Relaxed structures: Ga3B4P7

Hydrostatic pressure was applied to Ga3B4P7. The atoms and the lattice relaxed at each pressure.

Ga3B4P7 (I-4m2), at 1.5 GPa, relaxed in HSE06 (our DFT code):
{"group": "I-4m2", "cell": {"a": 3.424, "c": 35.412}, "sites": [["B", "4e", 0, 0, 0.2809], ["B", "4e", 0, 0, 0.4269], ["Ga", "2a", 0, 0, 0], ["Ga", "4e", 0, 0, 0.1462], ["P", "2c", 0, 0.5, 0.25], ["P", "4f", 0, 0.5, 0.1036], ["P", "4f", 0, 0.5, 0.5426], ["P", "4f", 0, 0.5, 0.6888]]}

Ga3B4P7 (I-4m2), at 1.5 GPa, relaxed in PBEsol (our DFT code):
{"group": "I-4m2", "cell": {"a": 3.414, "c": 35.277}, "sites": [["B", "4e", 0, 0, 0.0731], ["B", "4e", 0, 0, 0.2191], ["Ga", "2b", 0, 0, 0.5], ["Ga", "4e", 0, 0, 0.3538], ["P", "2d", 0, 0.5, 0.75], ["P", "4f", 0, 0.5, 0.0427], ["P", "4f", 0, 0.5, 0.1888], ["P", "4f", 0, 0.5, 0.6035]]}

Ga3B4P7 (I-4m2), at 1.5 GPa, relaxed in r2SCAN (our DFT code):
{"group": "I-4m2", "cell": {"a": 3.431, "c": 35.367}, "sites": [["B", "4e", 0, 0, 0.281], ["B", "4e", 0, 0, 0.427], ["Ga", "2a", 0, 0, 0], ["Ga", "4e", 0, 0, 0.1461], ["P", "2c", 0, 0.5, 0.25], ["P", "4f", 0, 0.5, 0.1037], ["P", "4f", 0, 0.5, 0.5424], ["P", "4f", 0, 0.5, 0.6884]]}

Ga3B4P7 (I-4m2), at 1.5 GPa, relaxed in r2SCAN+rVV10 (our DFT code):
{"group": "I-4m2", "cell": {"a": 3.424, "c": 35.308}, "sites": [["B", "4e", 0, 0, 0.073], ["B", "4e", 0, 0, 0.219], ["Ga", "2b", 0, 0, 0.5], ["Ga", "4e", 0, 0, 0.3539], ["P", "2d", 0, 0.5, 0.75], ["P", "4f", 0, 0.5, 0.0424], ["P", "4f", 0, 0.5, 0.1884], ["P", "4f", 0, 0.5, 0.6037]]}

Ga3B4P7 (I-4m2), at 1.5 GPa, relaxed in LDA (CP2K):
{"group": "I-4m2", "cell": {"a": 3.395, "c": 35.048}, "sites": [["B", "4e", 0, 0, 0.2809], ["B", "4e", 0, 0, 0.4269], ["Ga", "2a", 0, 0, 0], ["Ga", "4e", 0, 0, 0.1461], ["P", "2c", 0, 0.5, 0.25], ["P", "4f", 0, 0.5, 0.1036], ["P", "4f", 0, 0.5, 0.5426], ["P", "4f", 0, 0.5, 0.6887]]}

Ga3B4P7 (I-4m2), at 3 GPa, relaxed in HSE06 (our DFT code):
{"group": "I-4m2", "cell": {"a": 3.41, "c": 35.299}, "sites": [["B", "4e", 0, 0, 0.2809], ["B", "4e", 0, 0, 0.4269], ["Ga", "2a", 0, 0, 0], ["Ga", "4e", 0, 0, 0.1462], ["P", "2c", 0, 0.5, 0.25], ["P", "4f", 0, 0.5, 0.1036], ["P", "4f", 0, 0.5, 0.5426], ["P", "4f", 0, 0.5, 0.6888]]}

Ga3B4P7 (I-4m2), at 3 GPa, relaxed in PBEsol (our DFT code):
{"group": "I-4m2", "cell": {"a": 3.4, "c": 35.16}, "sites": [["B", "4e", 0, 0, 0.2809], ["B", "4e", 0, 0, 0.4269], ["Ga", "2a", 0, 0, 0], ["Ga", "4e", 0, 0, 0.1462], ["P", "2c", 0, 0.5, 0.25], ["P", "4f", 0, 0.5, 0.1035], ["P", "4f", 0, 0.5, 0.5427], ["P", "4f", 0, 0.5, 0.6888]]}

Ga3B4P7 (I-4m2), at 3 GPa, relaxed in r2SCAN (our DFT code):
{"group": "I-4m2", "cell": {"a": 3.417, "c": 35.251}, "sites": [["B", "4e", 0, 0, 0.281], ["B", "4e", 0, 0, 0.427], ["Ga", "2a", 0, 0, 0], ["Ga", "4e", 0, 0, 0.1461], ["P", "2c", 0, 0.5, 0.25], ["P", "4f", 0, 0.5, 0.1037], ["P", "4f", 0, 0.5, 0.5424], ["P", "4f", 0, 0.5, 0.6885]]}

Ga3B4P7 (I-4m2), at 3 GPa, relaxed in r2SCAN+rVV10 (our DFT code):
{"group": "I-4m2", "cell": {"a": 3.41, "c": 35.194}, "sites": [["B", "4e", 0, 0, 0.281], ["B", "4e", 0, 0, 0.427], ["Ga", "2a", 0, 0, 0], ["Ga", "4e", 0, 0, 0.1461], ["P", "2c", 0, 0.5, 0.25], ["P", "4f", 0, 0.5, 0.1037], ["P", "4f", 0, 0.5, 0.5424], ["P", "4f", 0, 0.5, 0.6885]]}

Ga3B4P7 (I-4m2), at 3 GPa, relaxed in LDA (CP2K):
{"group": "I-4m2", "cell": {"a": 3.382, "c": 34.937}, "sites": [["B", "4e", 0, 0, 0.2809], ["B", "4e", 0, 0, 0.4269], ["Ga", "2a", 0, 0, 0], ["Ga", "4e", 0, 0, 0.1462], ["P", "2c", 0, 0.5, 0.25], ["P", "4f", 0, 0.5, 0.1035], ["P", "4f", 0, 0.5, 0.5426], ["P", "4f", 0, 0.5, 0.6888]]}

Ga3B4P7 (I-4m2), at 6 GPa, relaxed in HSE06 (our DFT code):
{"group": "I-4m2", "cell": {"a": 3.385, "c": 35.088}, "sites": [["B", "4e", 0, 0, 0.2808], ["B", "4e", 0, 0, 0.4269], ["Ga", "2a", 0, 0, 0], ["Ga", "4e", 0, 0, 0.1462], ["P", "2c", 0, 0.5, 0.25], ["P", "4f", 0, 0.5, 0.1035], ["P", "4f", 0, 0.5, 0.5427], ["P", "4f", 0, 0.5, 0.6889]]}

Ga3B4P7 (I-4m2), at 6 GPa, relaxed in PBEsol (our DFT code):
{"group": "I-4m2", "cell": {"a": 3.375, "c": 34.946}, "sites": [["B", "4e", 0, 0, 0.2808], ["B", "4e", 0, 0, 0.4269], ["Ga", "2a", 0, 0, 0], ["Ga", "4e", 0, 0, 0.1462], ["P", "2c", 0, 0.5, 0.25], ["P", "4f", 0, 0.5, 0.1035], ["P", "4f", 0, 0.5, 0.5427], ["P", "4f", 0, 0.5, 0.6889]]}

Ga3B4P7 (I-4m2), at 6 GPa, relaxed in r2SCAN (our DFT code):
{"group": "I-4m2", "cell": {"a": 3.392, "c": 35.035}, "sites": [["B", "4e", 0, 0, 0.281], ["B", "4e", 0, 0, 0.4269], ["Ga", "2a", 0, 0, 0], ["Ga", "4e", 0, 0, 0.1461], ["P", "2c", 0, 0.5, 0.25], ["P", "4f", 0, 0.5, 0.1037], ["P", "4f", 0, 0.5, 0.5424], ["P", "4f", 0, 0.5, 0.6885]]}

Ga3B4P7 (I-4m2), at 6 GPa, relaxed in r2SCAN+rVV10 (our DFT code):
{"group": "I-4m2", "cell": {"a": 3.385, "c": 34.982}, "sites": [["B", "4e", 0, 0, 0.281], ["B", "4e", 0, 0, 0.4269], ["Ga", "2a", 0, 0, 0], ["Ga", "4e", 0, 0, 0.1461], ["P", "2c", 0, 0.5, 0.25], ["P", "4f", 0, 0.5, 0.1037], ["P", "4f", 0, 0.5, 0.5425], ["P", "4f", 0, 0.5, 0.6885]]}

Ga3B4P7 (I-4m2), at 6 GPa, relaxed in LDA (CP2K):
{"group": "I-4m2", "cell": {"a": 3.357, "c": 34.729}, "sites": [["B", "4e", 0, 0, 0.2809], ["B", "4e", 0, 0, 0.4269], ["Ga", "2a", 0, 0, 0], ["Ga", "4e", 0, 0, 0.1462], ["P", "2c", 0, 0.5, 0.25], ["P", "4f", 0, 0.5, 0.1035], ["P", "4f", 0, 0.5, 0.5427], ["P", "4f", 0, 0.5, 0.6888]]}
